Crystal record: B6AsSb5 (P3m1)

This crystal was built from Ga6AsSb5 (P3m1; itself made from GaSb by substitution) by replacing Ga by B.

The geometry is from LDA (VASP, 520 eV cutoff) under symmetry constraints. Values from the machine-learned potential SevenNet-0 follow a separate relaxation.

Computing times, on virtual CPUs of a shared server
Method | k-points | One run
LDA (VASP) | 8×8×2 | 2 min on 1 CPU
SevenNet-0 | n/a | under 1 s on 1 CPU
One run is the wall time to compute the 12-atom cell from scratch, at fixed geometry with those k-points, plus any analysis of its bands, orbitals and charges, which differs between methods.

In LDA, the conduction edge lies off the points of symmetry and was only roughly located, which at times puts the electron mass 10% or more off.

The crystal is trigonal (P3m1). Its primitive cell in POSCAR format:
B6AsSb5
1.0
3.632 0 0
-1.816 -3.1454 0
0 0 -17.7879
B As Sb
6 1 5
Direct
0 0 0.9958
0.6667 0.3333 0.8255
0.3333 0.6667 0.6744
0 0 0.5047
0.6667 0.3333 0.335
0.3333 0.6667 0.1654
0.3333 0.6667 0.7897
0.6667 0.3333 0.9527
0 0 0.6311
0.6667 0.3333 0.4615
0.3333 0.6667 0.2919
0 0 0.1223

Property | LDA | SevenNet-0
Band gap (eV) | 0.66 | n/a
Formation energy (eV/atom) | 0.346 | 0.288
Volume per atom (Å³) | 16.93 | 17.63
Bulk modulus (GPa) | n/a | 119
Harmonic-mean electron mass (m_e) | 0.313 | n/a
Harmonic-mean hole mass (m_e) | 0.22 | n/a

In LDA the gap is indirect; the valence edge is mainly B p and Sb p.

At 0 K, SevenNet-0 finds no imaginary vibration in a supercell of 48 atoms. In LDA it is unstable against its elements.